Crystal record: MgCdHg2Se4 (I-42m)

The starting structure is a calculated one from the Alexandria database (agm004872460).

Structure relaxed by r2SCAN in our DFT code. Relaxed separately: PBEsol (our DFT code) and the machine-learned potential PET-OMat-S.

Computing times, on virtual CPUs of a shared AMD EPYC server
Method | k-points | One run
r2SCAN (our DFT code) | 6×6×6 | 93 s on 1 CPU
r2SCAN (VASP) | 6×6×6 | not given
PBEsol (our DFT code) | 6×6×6 | 66 s on 1 CPU
r2SCAN+D3(BJ)+SOC (our DFT code) | 6×6×6 | 1.7 min on 2 CPUs
HLE17 (VASP) | 6×6×6 | not given
HSE06 (VASP) | 2×2×2 | not given
PET-OMat-S | n/a | under 1 s on 1 CPU
One run is the wall time to compute the 8-atom cell from scratch, at fixed geometry with those k-points, plus any analysis of its bands, orbitals and charges, which differs between methods. Semilocal runs correct the energies, forces and stresses of HSE06 (VASP) for a coarse k-mesh, and a single run's time leaves them out.

data_MgCdHg2Se4
_symmetry_space_group_name_H-M 'I-42m'
_symmetry_Int_Tables_number 121
_cell_length_a 6.127
_cell_length_b 6.127
_cell_length_c 12.15
_cell_angle_alpha 90
_cell_angle_beta 90
_cell_angle_gamma 90
loop_
_atom_site_label
_atom_site_fract_x
_atom_site_fract_y
_atom_site_fract_z
Mg1 0 0 0
Se1 0.2445 0.2445 0.1208
Cd1 0 0 0.5
Hg1 0 0.5 0.25

Mg has 4 Se at 2.58 Å; Cd has 4 Se at 2.66 Å; Hg has 4 Se at 2.68 Å.

Method | Formation energy (eV/atom) | Bulk modulus (GPa) | Shear modulus (GPa)
r2SCAN | −0.675 | n/a | n/a
PBEsol | −0.540 | 50 | 14
PET-OMat-S | −0.556 | 43 | 15

At 0 K, PBEsol finds no imaginary vibration at the zone centre, though local-orbital LDA in the program SIESTA finds a vibration that is very soft or unstable.